Relaxed structures: SrNi2Ga2

The outermost plane of Ga on both faces of a (101) film of SrNi2Ga2 was replaced by Al, Si or In. The film has 15 atoms in its cell. They relaxed, at the in-plane lattice that an earlier step gave it.

A (101) film of SrNi2Ga2, about 12 Å thick (on the ordered crystal's own axes), relaxed in PBEsol:
15
Lattice="4.1451 0 0 -2.0726 5.5385 0 0 0 23.4392" pbc="T T F"
Ga 2.073 0.768 6.491
Ni 0 1.209 7.313
Sr 2.073 3.851 7.68
Ni 2.073 0.831 8.903
Ga 0 1.95 9.464
Ga 0 4.494 10.307
Ni 0 0.031 10.8
Sr 2.073 2.484 11.72
Ni 0 4.938 12.64
Ga 0 0.475 13.132
Ga 0 3.019 13.975
Ni 2.073 4.138 14.536
Sr 2.073 1.118 15.759
Ni 0 3.76 16.126
Ga 2.073 4.2 16.948

A (101) film of SrNi2Ga2, about 12 Å thick (on the ordered crystal's own axes), relaxed in r2SCAN:
15
Lattice="4.1451 0 0 -2.0726 5.5385 0 0 0 23.4392" pbc="T T F"
Ga 2.073 0.81 6.416
Ni 0 1.253 7.235
Sr 2.073 3.88 7.598
Ni 2.073 0.832 8.835
Ga 0 1.934 9.409
Ga 0 4.522 10.281
Ni 0 0.048 10.804
Sr 2.073 2.484 11.72
Ni 0 4.921 12.635
Ga 0 0.447 13.158
Ga 0 3.035 14.03
Ni 2.073 4.136 14.604
Sr 2.073 1.088 15.841
Ni 0 3.716 16.205
Ga 2.073 4.159 17.023

A (101) film of SrNi2Ga2, about 12 Å thick (on the ordered crystal's own axes), with Al for the outermost Ga, relaxed in PBEsol:
15
Lattice="4.1451 0 0 -2.0726 5.5385 0 0 0 23.4579" pbc="T T F"
Al 2.073 0.791 6.453
Ni 0 1.234 7.298
Sr 2.073 3.868 7.718
Ni 2.073 0.821 8.867
Ga 0 1.932 9.465
Ga 0 4.5 10.308
Ni 0 0.028 10.818
Sr 2.073 2.484 11.729
Ni 0 4.941 12.64
Ga 0 0.468 13.15
Ga 0 3.037 13.993
Ni 2.073 4.148 14.591
Sr 2.073 1.101 15.74
Ni 0 3.735 16.16
Al 2.073 4.178 17.005

A (101) film of SrNi2Ga2, about 12 Å thick (on the ordered crystal's own axes), with Al for the outermost Ga, relaxed in r2SCAN:
15
Lattice="4.1451 0 0 -2.0726 5.5385 0 0 0 23.4579" pbc="T T F"
Al 2.073 0.834 6.374
Ni 0 1.27 7.218
Sr 2.073 3.896 7.65
Ni 2.073 0.821 8.795
Ga 0 1.911 9.409
Ga 0 4.53 10.283
Ni 0 0.043 10.822
Sr 2.073 2.484 11.729
Ni 0 4.926 12.636
Ga 0 0.439 13.175
Ga 0 3.057 14.049
Ni 2.073 4.148 14.663
Sr 2.073 1.073 15.808
Ni 0 3.699 16.24
Al 2.073 4.135 17.084

A (101) film of SrNi2Ga2, about 12 Å thick (on the ordered crystal's own axes), with Si for the outermost Ga, relaxed in PBEsol:
15
Lattice="4.1451 0 0 -2.0726 5.5385 0 0 0 23.4579" pbc="T T F"
Si 2.073 0.773 6.732
Ni 0 1.232 7.315
Sr 2.073 3.867 7.622
Ni 2.073 0.837 8.951
Ga 0 1.965 9.474
Ga 0 4.489 10.334
Ni 0 0.043 10.79
Sr 2.073 2.484 11.729
Ni 0 4.926 12.668
Ga 0 0.48 13.124
Ga 0 3.004 13.984
Ni 2.073 4.132 14.507
Sr 2.073 1.102 15.835
Ni 0 3.737 16.143
Si 2.073 4.196 16.726

A (101) film of SrNi2Ga2, about 12 Å thick (on the ordered crystal's own axes), with Si for the outermost Ga, relaxed in r2SCAN:
15
Lattice="4.1451 0 0 -2.0726 5.5385 0 0 0 23.4579" pbc="T T F"
Si 2.073 0.849 6.639
Ni 0 1.309 7.224
Sr 2.073 3.926 7.527
Ni 2.073 0.851 8.863
Ga 0 1.957 9.414
Ga 0 4.533 10.304
Ni 0 0.069 10.794
Sr 2.073 2.484 11.729
Ni 0 4.9 12.664
Ga 0 0.436 13.154
Ga 0 3.012 14.044
Ni 2.073 4.117 14.595
Sr 2.073 1.043 15.931
Ni 0 3.659 16.234
Si 2.073 4.12 16.819

A (101) film of SrNi2Ga2, about 12 Å thick (on the ordered crystal's own axes), with In for the outermost Ga, relaxed in PBEsol:
15
Lattice="4.1451 0 0 -2.0726 5.5385 0 0 0 23.4579" pbc="T T F"
In 2.073 0.74 6.078
Ni 0 1.267 7.29
Sr 2.073 3.868 7.721
Ni 2.073 0.836 8.8
Ga 0 1.923 9.459
Ga 0 4.537 10.29
Ni 0 0.031 10.828
Sr 2.073 2.484 11.729
Ni 0 4.938 12.63
Ga 0 0.432 13.168
Ga 0 3.046 13.999
Ni 2.073 4.133 14.658
Sr 2.073 1.101 15.737
Ni 0 3.702 16.167
In 2.073 4.229 17.38

A (101) film of SrNi2Ga2, about 12 Å thick (on the ordered crystal's own axes), with In for the outermost Ga, relaxed in r2SCAN:
15
Lattice="4.1451 0 0 -2.0726 5.5385 0 0 0 23.4579" pbc="T T F"
In 2.073 0.777 5.989
Ni 0 1.29 7.216
Sr 2.073 3.88 7.656
Ni 2.073 0.829 8.732
Ga 0 1.89 9.403
Ga 0 4.562 10.265
Ni 0 0.04 10.838
Sr 2.073 2.484 11.729
Ni 0 4.929 12.62
Ga 0 0.407 13.193
Ga 0 3.079 14.055
Ni 2.073 4.14 14.726
Sr 2.073 1.089 15.802
Ni 0 3.679 16.242
In 2.073 4.192 17.469
